Relaxed structures: NiFe

Films of NiFe with (001) faces were cut to different thicknesses. Each has the bulk's composition, and bare surfaces. Indices refer to the conventional cell of the ordered crystal (P2/m). On the cubic axes of the simpler crystal in which Fe and Ni aren't told apart, (001) is of the type {111}. The in-plane lattice was held at the bulk's, and all atoms relaxed.

NiFe (P2/m), spin-polarized, relaxed in PBE (VASP):
{"group": "P2/m", "cell": {"a": 4.392, "b": 2.514, "c": 8.332, "beta": 99.75}, "sites": [["Fe", "1a", 0, 0, 0], ["Fe", "1f", 0, 0.5, 0.5], ["Fe", "2n", 0.2629, 0.5, 0.2524], ["Ni", "1e", 0.5, 0.5, 0], ["Ni", "1g", 0.5, 0, 0.5], ["Ni", "2m", 0.2441, 0, 0.7515]]}

The (001) surface of NiFe (P2/m), 6.2 Å film, spin-polarized, relaxed in PBE (VASP):
6
Lattice="4.3916 0 0 0 2.5137 0 0 0 17.1309" pbc="T T F"
Fe 0.772 1.257 6.548
Ni 2.968 0 6.551
Ni 1.491 0 8.565
Fe 3.687 1.257 8.565
Ni 0.013 0 10.58
Fe 2.209 1.257 10.582

The (001) surface of NiFe (P2/m), 14.4 Å film, spin-polarized, relaxed in PBE (VASP):
14
Lattice="4.3916 0 0 0 2.5137 0 0 0 25.343" pbc="T T F"
Fe 0.765 1.257 6.54
Ni 2.963 0 6.553
Ni 1.477 0 8.554
Fe 3.679 1.257 8.568
Ni 0.013 0 10.634
Fe 2.184 1.257 10.595
Fe 2.982 0 12.671
Ni 0.786 1.257 12.671
Ni 1.558 0 14.709
Fe 3.779 1.257 14.748
Ni 0.094 0 16.789
Fe 2.284 1.257 16.775
Ni 3 0 18.79
Fe 0.806 1.257 18.803

The (001) surface of NiFe (P2/m), 22.6 Å film, spin-polarized, relaxed in PBE (VASP):
22
Lattice="4.3916 0 0 0 2.5137 0 0 0 33.5551" pbc="T T F"
Ni 2.956 0 6.547
Fe 0.759 1.257 6.536
Ni 1.47 0 8.549
Fe 3.672 1.257 8.563
Ni 0.009 0 10.63
Fe 2.18 1.257 10.59
Fe 2.978 0 12.668
Ni 0.781 1.257 12.669
Ni 1.555 0 14.709
Fe 3.776 1.257 14.742
Ni 0.081 0 16.778
Fe 2.277 1.257 16.778
Ni 2.998 0 18.846
Fe 0.777 1.257 18.813
Fe 1.575 0 20.887
Ni 3.772 1.257 20.886
Ni 0.152 0 22.926
Fe 2.373 1.257 22.966
Ni 3.083 0 25.006
Fe 0.881 1.257 24.992
Ni 1.597 0 27.008
Fe 3.794 1.257 27.019
